Relaxed structures: LuCu2In

Shear strain was applied to LuCu2In between [110] and [001]. The strain is the decrease of the right angle between them, in hundredths of a radian. Only the atoms relaxed in the strained cells.

LuCu2In (Fm-3m), +0.75% shear strain between [110] and [001], relaxed in PBEsol (VASP):
{"group": "C2/m", "cell": {"a": 7.866, "b": 4.557, "c": 4.557, "beta": 124.98}, "sites": [["Cu", "4i", 0.25, 0.5, 0.2487], ["In", "2a", 0, 0, 0], ["Lu", "2d", 0, 0.5, 0.5]]}

LuCu2In (Fm-3m), +1.5% shear strain between [110] and [001], relaxed in PBEsol (VASP):
{"group": "C2/m", "cell": {"a": 7.838, "b": 4.557, "c": 4.558, "beta": 124.69}, "sites": [["Cu", "4i", 0.2498, 0.5, 0.2473], ["In", "2a", 0, 0, 0], ["Lu", "2d", 0, 0.5, 0.5]]}

LuCu2In (Fm-3m), +2.25% shear strain between [110] and [001], relaxed in PBEsol (VASP):
{"group": "C2/m", "cell": {"a": 7.81, "b": 4.557, "c": 4.558, "beta": 124.4}, "sites": [["Cu", "4i", 0.2497, 0.5, 0.2461], ["In", "2a", 0, 0, 0], ["Lu", "2d", 0, 0.5, 0.5]]}
